Relaxed structures: Nb4CN3

In Nb4CN3, every Nb atom was replaced by V, Hf or Ta. Each began in the structure of Nb4CN3, and the atoms and the lattice relaxed within its symmetry.

Nb4CN3 (Pm-3m), unstable to distortion according to a learned potential, relaxed in r2SCAN (VASP):
{"group": "Pm-3m", "cell": {"a": 4.428}, "sites": [["C", "1a", 0, 0, 0], ["N", "3c", 0, 0.5, 0.5], ["Nb", "1b", 0.5, 0.5, 0.5], ["Nb", "3d", 0, 0, 0.5]]}

Nb4CN3 (Pm-3m), unstable to distortion according to a learned potential, relaxed in SCAN (VASP):
{"group": "Pm-3m", "cell": {"a": 4.458}, "sites": [["C", "1a", 0, 0, 0], ["N", "3c", 0, 0.5, 0.5], ["Nb", "1b", 0.5, 0.5, 0.5], ["Nb", "3d", 0, 0, 0.5]]}

V4CN3 (Pm-3m), unstable to distortion according to a learned potential, relaxed in r2SCAN (VASP):
{"group": "Pm-3m", "cell": {"a": 4.116}, "sites": [["C", "1a", 0, 0, 0], ["N", "3c", 0, 0.5, 0.5], ["V", "1b", 0.5, 0.5, 0.5], ["V", "3d", 0, 0, 0.5]]}

V4CN3 (Pm-3m), unstable to distortion according to a learned potential, relaxed in PBEsol (VASP):
{"group": "Pm-3m", "cell": {"a": 4.086}, "sites": [["C", "1a", 0, 0, 0], ["N", "3c", 0, 0.5, 0.5], ["V", "1b", 0.5, 0.5, 0.5], ["V", "3d", 0, 0, 0.5]]}

V4CN3 (Pm-3m), unstable to distortion according to a learned potential, relaxed in SCAN (VASP):
{"group": "Pm-3m", "cell": {"a": 4.111}, "sites": [["C", "1a", 0, 0, 0], ["N", "3c", 0, 0.5, 0.5], ["V", "1b", 0.5, 0.5, 0.5], ["V", "3d", 0, 0, 0.5]]}

Hf4CN3 (Pm-3m), relaxed in SCAN (VASP):
{"group": "Pm-3m", "cell": {"a": 4.524}, "sites": [["C", "1a", 0, 0, 0], ["Hf", "1b", 0.5, 0.5, 0.5], ["Hf", "3d", 0, 0, 0.5], ["N", "3c", 0, 0.5, 0.5]]}

Ta4CN3 (Pm-3m), unstable to distortion according to a learned potential, relaxed in PBEsol (VASP):
{"group": "Pm-3m", "cell": {"a": 4.396}, "sites": [["C", "1a", 0, 0, 0], ["N", "3c", 0, 0.5, 0.5], ["Ta", "1b", 0.5, 0.5, 0.5], ["Ta", "3d", 0, 0, 0.5]]}

Ta4CN3 (Pm-3m), unstable to distortion according to a learned potential, relaxed in PBE (GPAW):
{"group": "Pm-3m", "cell": {"a": 4.434}, "sites": [["C", "1a", 0, 0, 0], ["N", "3c", 0, 0.5, 0.5], ["Ta", "1b", 0.5, 0.5, 0.5], ["Ta", "3d", 0, 0, 0.5]]}

Ta4CN3 (Pm-3m), unstable to distortion according to a learned potential, relaxed in SCAN (VASP):
{"group": "Pm-3m", "cell": {"a": 4.4}, "sites": [["C", "1a", 0, 0, 0], ["N", "3c", 0, 0.5, 0.5], ["Ta", "1b", 0.5, 0.5, 0.5], ["Ta", "3d", 0, 0, 0.5]]}

Hf4CN3 (Pm-3m), held on the lattice of Nb4CN3, relaxed in r2SCAN (VASP):
{"group": "Pm-3m", "cell": {"a": 4.428}, "sites": [["C", "1a", 0, 0, 0], ["Hf", "1b", 0.5, 0.5, 0.5], ["Hf", "3d", 0, 0, 0.5], ["N", "3c", 0, 0.5, 0.5]]}

Hf4CN3 (Pm-3m), held on the lattice of Nb4CN3, relaxed in PBEsol (VASP):
{"group": "Pm-3m", "cell": {"a": 4.396}, "sites": [["C", "1a", 0, 0, 0], ["Hf", "1b", 0.5, 0.5, 0.5], ["Hf", "3d", 0, 0, 0.5], ["N", "3c", 0, 0.5, 0.5]]}

Hf4CN3 (Pm-3m), held on the lattice of Nb4CN3, relaxed in SCAN (VASP):
{"group": "Pm-3m", "cell": {"a": 4.458}, "sites": [["C", "1a", 0, 0, 0], ["Hf", "1b", 0.5, 0.5, 0.5], ["Hf", "3d", 0, 0, 0.5], ["N", "3c", 0, 0.5, 0.5]]}
